Relaxed structures: Cu3NbS4

One point defect at a time was put into Cu3NbS4: S vacancy; Nb-on-Cu antisite; Cu-on-Nb antisite. The perfect cell has 32 atoms. Its lattice was held, and the atoms relaxed.

A neutral S vacancy in Cu3NbS4 (P-43m), 32-atom cell, relaxed in PBEsol (VASP):
{"group": "R3m", "cell": {"a": 15.343, "c": 9.395}, "sites": [["Cu", "9b", 0.085, 0.17, 0.1667], ["Cu", "9b", 0.1633, 0.0817, 0.8339], ["Cu", "18c", 0.0017, 0.2526, 0.4997], ["Nb", "3a", 0, 0, 0.0132], ["Nb", "9b", 0.1681, 0.3362, 0.332], ["S", "9b", 0.0864, 0.1728, 0.4143], ["S", "9b", 0.1635, 0.0817, 0.0808], ["S", "9b", 0.1674, 0.3348, 0.0868], ["S", "18c", 0.0878, 0.4192, 0.4151]]}

A neutral Nb-on-Cu antisite in Cu3NbS4 (P-43m), 32-atom cell, spin-polarized, relaxed in PBEsol (VASP):
{"group": "I-42m", "cell": {"a": 10.849, "c": 10.849}, "sites": [["Cu", "2a", 0, 0, 0], ["Cu", "4c", 0, 0.5, 0], ["Cu", "16j", 0.0033, 0.2504, 0.7531], ["Nb", "2b", 0, 0, 0.5], ["Nb", "4d", 0, 0.5, 0.25], ["Nb", "4e", 0, 0, 0.2416], ["S", "8i", 0.125, 0.125, 0.8773], ["S", "8i", 0.1261, 0.1261, 0.368], ["S", "16j", 0.1224, 0.377, 0.1273]]}

A neutral Cu-on-Nb antisite in Cu3NbS4 (P-43m), 32-atom cell, spin-polarized, relaxed in PBEsol (VASP):
{"group": "I-43m", "cell": {"a": 10.849}, "sites": [["Cu", "2a", 0, 0, 0], ["Cu", "12d", 0, 0.25, 0.5], ["Cu", "12e", 0, 0, 0.2436], ["Nb", "6b", 0, 0, 0.5], ["S", "8c", 0.1202, 0.1202, 0.8798], ["S", "24g", 0.1223, 0.1223, 0.3767]]}
